AuCu5I6 (P3m1)

The starting structure is that of CuI (P6_3mc), with 1/6 of the Cu replaced by Au in one ordered arrangement.

We optimised the atoms and lattice with plane-wave PBEsol in GPAW, keeping the symmetry. For comparison we relaxed it with the machine-learned potential MACE-MPA-0.

Computing times, on virtual CPUs of a shared server
Method | k-points | One run
PBEsol (GPAW) | 7×7×1 | 2.5 min on 2 CPUs
MACE-MPA-0 | n/a | under 1 s on 1 CPU
One run is the wall time to compute the 12-atom cell from scratch, at fixed geometry with those k-points, plus any analysis of its bands, orbitals and charges, which differs between methods.

Spin-orbit coupling is left out of the properties listed below, though the crystal holds I. The formation energy's elemental references include the I2 molecule.

data_AuCu5I6
_symmetry_space_group_name_H-M 'P3m1'
_symmetry_Int_Tables_number 156
_cell_length_a 4.246
_cell_length_b 4.246
_cell_length_c 21.214
_cell_angle_alpha 90
_cell_angle_beta 90
_cell_angle_gamma 120
loop_
_atom_site_label
_atom_site_fract_x
_atom_site_fract_y
_atom_site_fract_z
Cu1 0.3333 0.6667 0.2876
Cu2 0 0 0.1251
Cu3 0 0 0.4502
Cu4 0.3333 0.6667 0.9626
Cu5 0 0 0.8003
I1 0.3333 0.6667 0.1657
I2 0 0 0.0032
I3 0.3333 0.6667 0.4903
I4 0 0 0.3282
I5 0.3333 0.6667 0.8407
I6 0 0 0.679
Au1 0.3333 0.6667 0.6171

Property | Method and value
Band gap (eV) | PBEsol gives 0.77
Formation energy (eV/atom) | PBEsol gives −0.229, MACE-MPA-0 gives −0.235
Volume per atom (Å³) | PBEsol gives 27.61, MACE-MPA-0 gives 29.15
Bulk modulus (GPa) | MACE-MPA-0 gives 38

In PBEsol the gap is direct; the valence edge is mainly Cu d and I p; the conduction edge is mainly I s, Cu s and Au s. The tight-binding model GFN1-xTB disagrees on the band gap, giving 1.92 eV. Local-orbital PBE in the program SIESTA disagrees on the band gap, giving 1.26 eV.

At 0 K, MACE-MPA-0 finds a vibration that is very soft or unstable.